Computed properties of TaSi3C2Ge2 (Cmm2)

This crystal was derived from SnSi3C2Ge2 (Cmm2; itself made from SiC by substitution) by replacing Sn by Ta.

How was it computed?
VASP relaxed the cell in r2SCAN, with PBE PAW potentials (C, Si, Ge_d, Ta_pv), a 520 eV cutoff, Gaussian smearing of 0.1 eV. A copy was also relaxed with PBE (GPAW) and the machine-learned potential PET-MAD-S 1.6.

Computing times, on virtual CPUs of a shared server
Method | k-points | One run
r2SCAN (VASP) | 8×8×8 | not given
r2SCAN (GPAW) | 8×8×8 | 3.6 min on 8 CPUs
PBE (GPAW) | 8×8×8 | 5.7 min on 2 CPUs
PET-MAD-S 1.6 | n/a | under 1 s on 1 CPU
One run is the wall time to compute the 8-atom cell from scratch, at fixed geometry with those k-points, plus any analysis of its bands, orbitals and charges, which differs between methods.

A machine-learned potential finds that this structure, once disturbed, distorts and gains at least 21 meV per atom. The density of states is a broadened average over interpolated bands, and can be 20% or more from the value at the Fermi level itself. The formation energy's elemental references include diamond-cubic C.

Where are the atoms?
The crystal is orthorhombic (Cmm2). Its primitive cell in POSCAR format:
TaSi3C2Ge2
1.0
3.1029 -3.6917 0
3.1029 3.6917 0
0 0 5.4312
C Si Ge Ta
2 3 2 1
Direct
0.7701 0.2299 0.9983
0.2299 0.7701 0.9983
0 0.5 0.188
0.5 0 0.188
0 0 0.832
0.739 0.739 0.4699
0.261 0.261 0.4699
0.5 0.5 0.8555

What is known of its stability?
At 0 K, PET-MAD-S 1.6 finds it unstable, with imaginary vibration at the zone centre (down to 69i cm⁻¹). In r2SCAN it is unstable against its elements.

What does the calculation predict?
Property | r2SCAN | PBE | PET-MAD-S 1.6
Formation energy (eV/atom) | 0.299 | 0.323 | 0.275
Volume per atom (Å³) | 15.55 | 15.93 | 15.66
Density of states at E_F (states/eV per atom) | 0.34 | 0.37 | n/a

It has no band gap in r2SCAN. The tight-binding model GFN1-xTB has no result, as it relaxes the crystal to another structure.